Computed properties of AgHg2InSe4 (Cm)

This crystal was derived from AgZn2InSe4 (Cm; itself made from CdZnTe2 by substitution) by replacing Zn by Hg.

Structure relaxed by PBE in a DFT program. Relaxed separately: the machine-learned potential MACE-MPA-0 and r2SCAN.

Computing times, on virtual CPUs of a shared Intel Xeon (Granite Rapids) server
Method | k-points | One run
PBE | 6×6×4 | 5.1 min on 1 CPU
r2SCAN | 6×6×4 | 97 s on 2 CPUs
HSE06 | 4×4×2 | 2.8 min on 6 CPUs
MACE-MPA-0 | n/a | under 1 s on 1 CPU
One run is the wall time to compute the 8-atom cell from scratch, at fixed geometry with those k-points, plus any analysis of its bands, orbitals and charges, which differs between methods.

A review of the runs doubts the band gap from HSE06, as the step to a band edge, which was taken from another method's bands, may not hold here.

Property | Method and value
Formation energy (eV/atom) | PBE gives −0.306, MACE-MPA-0 gives −0.314, r2SCAN gives −0.380
Volume per atom (Å³) | PBE gives 29.89, MACE-MPA-0 gives 30.25, r2SCAN gives 28.89
Bulk modulus (GPa) | MACE-MPA-0 gives 39

It has no band gap in PBE.

At 0 K, MACE-MPA-0 finds no imaginary vibration in a supercell of 64 atoms.

Monoclinic, Cm (No. 8), with a = 14.537 Å, b = 4.376 Å, c = 7.621 Å, β = 99.5°
Hg 2a (0.7511, 0, 0.257), 2a (0.2508, 0, 0.740)
Se 2a (0.1830, 0, 0.059), 2a (0.9377, 0, 0.315), 2a (0.6855, 0, 0.564), 2a (0.4428, 0, 0.814)
Ag 2a (0.5013, 0, 0.490)
In 2a (0.9977, 0, 0.012)

In has 4 Se at 2.60 to 2.70 Å; Ag has 4 Se at 2.64 to 2.74 Å; Hg has 4 Se at 2.66 to 2.77 Å.